Relaxed structures: Fe

In pure Fe, the spins of the Fe atoms were started parallel, alternating in sign from one plane of Fe to the next, or absent. The atoms, the lattice and the sizes of the moments relaxed in each state.

Fe (Im-3m), spins ferromagnetic, relaxed in LDA (VASP):
{"group": "Im-3m", "cell": {"a": 2.75}, "sites": [["Fe", "2a", 0, 0, 0]]}

Fe (Im-3m), spins alternating (001) planes, relaxed in LDA (VASP):
{"group": "Im-3m", "cell": {"a": 2.7}, "sites": [["Fe", "2a", 0, 0, 0]]}

Fe (started in Im-3m), spins alternating (110) planes, relaxed in LDA (VASP) (doubtful: the cells may differ in a second way, such as a distortion that only some of them made, so their differences needn't come from the stated change):
{"group": "I4/mmm", "cell": {"a": 2.388, "c": 3.376}, "sites": [["Fe", "2a", 0, 0, 0]]}

Fe (Im-3m), no spin, relaxed in LDA (VASP):
{"group": "Im-3m", "cell": {"a": 2.699}, "sites": [["Fe", "2a", 0, 0, 0]]}
